Relaxed structures: Ti3Pt

In Ti3Pt, one Pt atom in 8 was replaced by Be, Ca or Y. All runs used one cell of 32 atoms, in which the atoms and the lattice relaxed.

Ti3Pt (Pm-3n), relaxed in SOGGA (VASP):
{"group": "Pm-3n", "cell": {"a": 4.966}, "sites": [["Pt", "2a", 0, 0, 0], ["Ti", "6d", 0, 0.25, 0.5]]}

Be substituting for Pt in Ti3Pt (Pm-3n), 1 in 8, relaxed in r2SCAN (VASP):
{"group": "Im-3", "cell": {"a": 10.035}, "sites": [["Be", "2a", 0, 0, 0], ["Pt", "6b", 0, 0, 0.5], ["Pt", "8c", 0.25, 0.25, 0.25], ["Ti", "24g", 0, 0.1231, 0.2509], ["Ti", "24g", 0, 0.3736, 0.2515]]}

Be substituting for Pt in Ti3Pt (Pm-3n), 1 in 8, relaxed in PBEsol (GPAW):
{"group": "Im-3", "cell": {"a": 9.949}, "sites": [["Be", "2a", 0, 0, 0], ["Pt", "6b", 0, 0, 0.5], ["Pt", "8c", 0.25, 0.25, 0.25], ["Ti", "24g", 0, 0.1232, 0.2506], ["Ti", "24g", 0, 0.3738, 0.2512]]}

Be substituting for Pt in Ti3Pt (Pm-3n), 1 in 8, relaxed in SOGGA (VASP):
{"group": "Im-3", "cell": {"a": 9.917}, "sites": [["Be", "2a", 0, 0, 0], ["Pt", "6b", 0, 0, 0.5], ["Pt", "8c", 0.25, 0.25, 0.25], ["Ti", "24g", 0, 0.1232, 0.2509], ["Ti", "24g", 0, 0.3738, 0.2511]]}

Ca substituting for Pt in Ti3Pt (Pm-3n), 1 in 8, relaxed in r2SCAN (VASP):
{"group": "Im-3", "cell": {"a": 10.16}, "sites": [["Ca", "2a", 0, 0, 0], ["Pt", "6b", 0, 0, 0.5], ["Pt", "8c", 0.25, 0.25, 0.25], ["Ti", "24g", 0, 0.1294, 0.266], ["Ti", "24g", 0, 0.3736, 0.2504]]}

Ca substituting for Pt in Ti3Pt (Pm-3n), 1 in 8, relaxed in PBEsol (GPAW):
{"group": "Im-3", "cell": {"a": 10.069}, "sites": [["Ca", "2a", 0, 0, 0], ["Pt", "6b", 0, 0, 0.5], ["Pt", "8c", 0.25, 0.25, 0.25], ["Ti", "24g", 0, 0.1293, 0.2652], ["Ti", "24g", 0, 0.3739, 0.2505]]}

Ca substituting for Pt in Ti3Pt (Pm-3n), 1 in 8, relaxed in SOGGA (VASP):
{"group": "Im-3", "cell": {"a": 10.035}, "sites": [["Ca", "2a", 0, 0, 0], ["Pt", "6b", 0, 0, 0.5], ["Pt", "8c", 0.25, 0.25, 0.25], ["Ti", "24g", 0, 0.1293, 0.2652], ["Ti", "24g", 0, 0.3739, 0.2506]]}

Y substituting for Pt in Ti3Pt (Pm-3n), 1 in 8, relaxed in r2SCAN (VASP):
{"group": "Im-3", "cell": {"a": 10.153}, "sites": [["Pt", "6b", 0, 0, 0.5], ["Pt", "8c", 0.25, 0.25, 0.25], ["Ti", "24g", 0, 0.1298, 0.2639], ["Ti", "24g", 0, 0.3745, 0.2504], ["Y", "2a", 0, 0, 0]]}

Y substituting for Pt in Ti3Pt (Pm-3n), 1 in 8, relaxed in PBEsol (GPAW):
{"group": "Im-3", "cell": {"a": 10.057}, "sites": [["Pt", "6b", 0, 0, 0.5], ["Pt", "8c", 0.25, 0.25, 0.25], ["Ti", "24g", 0, 0.1298, 0.2623], ["Ti", "24g", 0, 0.3748, 0.2506], ["Y", "2a", 0, 0, 0]]}

Y substituting for Pt in Ti3Pt (Pm-3n), 1 in 8, relaxed in SOGGA (VASP):
{"group": "Im-3", "cell": {"a": 10.024}, "sites": [["Pt", "6b", 0, 0, 0.5], ["Pt", "8c", 0.25, 0.25, 0.25], ["Ti", "24g", 0, 0.1297, 0.2624], ["Ti", "24g", 0, 0.3747, 0.2506], ["Y", "2a", 0, 0, 0]]}
